Relaxed structures: BaMg4Si3

In BaMg4Si3, every Mg atom was replaced by Al, Ca, Sc or Zn. Each began in the structure of BaMg4Si3, and the atoms and the lattice relaxed within its symmetry.

BaMg4Si3 (P4/mmm), relaxed in PBE:
{"group": "P4/mmm", "cell": {"a": 4.622, "c": 8.604}, "sites": [["Ba", "1a", 0, 0, 0], ["Mg", "4i", 0, 0.5, 0.3174], ["Si", "1b", 0, 0, 0.5], ["Si", "2h", 0.5, 0.5, 0.1419]]}

BaMg4Si3 (P4/mmm), relaxed in r2SCAN+rVV10:
{"group": "P4/mmm", "cell": {"a": 4.597, "c": 8.574}, "sites": [["Ba", "1a", 0, 0, 0], ["Mg", "4i", 0, 0.5, 0.3176], ["Si", "1b", 0, 0, 0.5], ["Si", "2h", 0.5, 0.5, 0.1425]]}

BaAl4Si3 (P4/mmm), relaxed in PBE:
{"group": "P4/mmm", "cell": {"a": 4.342, "c": 9.184}, "sites": [["Al", "4i", 0, 0.5, 0.3492], ["Ba", "1a", 0, 0, 0], ["Si", "1b", 0, 0, 0.5], ["Si", "2h", 0.5, 0.5, 0.2023]]}

BaZn4Si3 (P4/mmm), relaxed in r2SCAN+rVV10:
{"group": "P4/mmm", "cell": {"a": 4.417, "c": 7.665}, "sites": [["Ba", "1a", 0, 0, 0], ["Si", "1b", 0, 0, 0.5], ["Si", "2h", 0.5, 0.5, 0.1593], ["Zn", "4i", 0, 0.5, 0.3264]]}

BaAl4Si3 (P4/mmm), held on the lattice of BaMg4Si3, relaxed in PBE:
{"group": "P4/mmm", "cell": {"a": 4.622, "c": 8.604}, "sites": [["Al", "4i", 0, 0.5, 0.3444], ["Ba", "1a", 0, 0, 0], ["Si", "1b", 0, 0, 0.5], ["Si", "2h", 0.5, 0.5, 0.2022]]}
